Relaxed structures: Sr2ZrRuO6

Biaxial strain was applied to Sr2ZrRuO6 in the (001) plane. Positive strain is tensile. The atoms and the rest of the lattice relaxed, so that the only stress is the imposed one.

Sr2ZrRuO6 (I4/m), -1.5% biaxial strain in the (001) plane, spin-polarized, relaxed in r2SCAN (VASP):
{"group": "I4/m", "cell": {"a": 5.582, "c": 8.206}, "sites": [["O", "4e", 0, 0, 0.2549], ["O", "8h", 0.1974, 0.2911, 0.5], ["Ru", "2b", 0, 0, 0.5], ["Sr", "4d", 0, 0.5, 0.25], ["Zr", "2a", 0, 0, 0]]}

Sr2ZrRuO6 (I4/m), -1.5% biaxial strain in the (001) plane, spin-polarized, relaxed in PBEsol (VASP):
{"group": "I4/m", "cell": {"a": 5.551, "c": 8.149}, "sites": [["O", "4e", 0, 0, 0.2557], ["O", "8h", 0.1964, 0.2918, 0.5], ["Ru", "2b", 0, 0, 0.5], ["Sr", "4d", 0, 0.5, 0.25], ["Zr", "2a", 0, 0, 0]]}

Sr2ZrRuO6 (I4/m), -3% biaxial strain in the (001) plane, spin-polarized, relaxed in r2SCAN (VASP):
{"group": "I4/m", "cell": {"a": 5.497, "c": 8.291}, "sites": [["O", "4e", 0, 0, 0.2551], ["O", "8h", 0.1904, 0.2983, 0.5], ["Ru", "2b", 0, 0, 0.5], ["Sr", "4d", 0, 0.5, 0.25], ["Zr", "2a", 0, 0, 0]]}

Sr2ZrRuO6 (I4/m), -3% biaxial strain in the (001) plane, spin-polarized, relaxed in PBEsol (VASP):
{"group": "I4/m", "cell": {"a": 5.467, "c": 8.234}, "sites": [["O", "4e", 0, 0, 0.2558], ["O", "8h", 0.1891, 0.2991, 0.5], ["Ru", "2b", 0, 0, 0.5], ["Sr", "4d", 0, 0.5, 0.25], ["Zr", "2a", 0, 0, 0]]}

Sr2ZrRuO6 (I4/m), -4.5% biaxial strain in the (001) plane, spin-polarized, relaxed in r2SCAN (VASP):
{"group": "I4/m", "cell": {"a": 5.412, "c": 8.386}, "sites": [["O", "4e", 0, 0, 0.2552], ["O", "8h", 0.1833, 0.3055, 0.5], ["Ru", "2b", 0, 0, 0.5], ["Sr", "4d", 0, 0.5, 0.25], ["Zr", "2a", 0, 0, 0]]}

Sr2ZrRuO6 (I4/m), -4.5% biaxial strain in the (001) plane, spin-polarized, relaxed in PBEsol (VASP):
{"group": "I4/m", "cell": {"a": 5.382, "c": 8.326}, "sites": [["O", "4e", 0, 0, 0.256], ["O", "8h", 0.182, 0.3064, 0.5], ["Ru", "2b", 0, 0, 0.5], ["Sr", "4d", 0, 0.5, 0.25], ["Zr", "2a", 0, 0, 0]]}

Sr2ZrRuO6 (I4/m), -4.5% biaxial strain in the (001) plane, other dimensions held, spin-polarized, relaxed in r2SCAN (VASP):
{"group": "I4/m", "cell": {"a": 5.412, "c": 8.123}, "sites": [["O", "4e", 0, 0, 0.2551], ["O", "8h", 0.1865, 0.3019, 0.5], ["Ru", "2b", 0, 0, 0.5], ["Sr", "4d", 0, 0.5, 0.25], ["Zr", "2a", 0, 0, 0]]}

Sr2ZrRuO6 (I4/m), -4.5% biaxial strain in the (001) plane, other dimensions held, spin-polarized, relaxed in PBEsol (VASP):
{"group": "I4/m", "cell": {"a": 5.382, "c": 8.075}, "sites": [["O", "4e", 0, 0, 0.2556], ["O", "8h", 0.185, 0.3031, 0.5], ["Ru", "2b", 0, 0, 0.5], ["Sr", "4d", 0, 0.5, 0.25], ["Zr", "2a", 0, 0, 0]]}
